Relaxed structures: AgCuS

Films of AgCuS were cut with (010) or (100) faces. Each has the bulk's composition, and bare surfaces. The in-plane lattice was held at the bulk's, and all atoms relaxed.

The (010) surface of AgCuS (Cmcm), 13.5 Å film, relaxed in PBEsol (VASP):
24
Lattice="8.0462 0 0 0 3.9065 0 0 0 25.7424" pbc="T T F"
S 2.258 1.953 6.483
Cu 2.258 0 7.528
Ag 0.294 1.953 7.854
Ag 4.222 1.953 7.854
Cu 6.281 0 8.312
S 6.281 1.953 9.11
S 2.258 0 9.868
Cu 2.258 1.953 10.96
Ag 0.268 0 11.218
Ag 4.248 0 11.218
Cu 6.281 1.953 11.412
S 6.281 0 12.495
S 2.258 1.953 13.248
Cu 2.258 0 14.33
Ag 0.224 1.953 14.525
Ag 4.292 1.953 14.525
Cu 6.281 0 14.783
S 6.281 1.953 15.874
S 2.258 0 16.632
Cu 2.258 1.953 17.43
Ag 0.199 0 17.888
Ag 4.317 0 17.888
Cu 6.281 1.953 18.214
S 6.281 0 19.259

The (100) surface of AgCuS (Cmcm), 7.8 Å film, relaxed in PBEsol (VASP):
24
Lattice="8.0462 0 0 0 6.7251 0 0 0 18.8597" pbc="T T F"
S 2.258 2.199 6.13
S 6.281 4.527 6.13
Ag 0.246 3.363 6.689
Ag 4.27 3.363 6.689
Cu 2.258 0.309 7.13
Cu 6.281 6.416 7.13
Cu 2.258 2.522 8.33
Cu 6.281 4.203 8.33
S 6.281 1.416 8.403
S 2.258 5.309 8.403
Ag 0.246 0 8.893
Ag 4.27 0 8.893
Ag 0.246 3.363 9.967
Ag 4.27 3.363 9.967
Cu 6.281 0.841 10.53
S 2.258 1.946 10.457
S 6.281 4.779 10.457
Cu 2.258 5.884 10.53
Cu 6.281 3.053 11.729
Cu 2.258 3.672 11.729
Ag 0.246 0 12.17
Ag 4.27 0 12.17
S 6.281 1.164 12.729
S 2.258 5.561 12.729
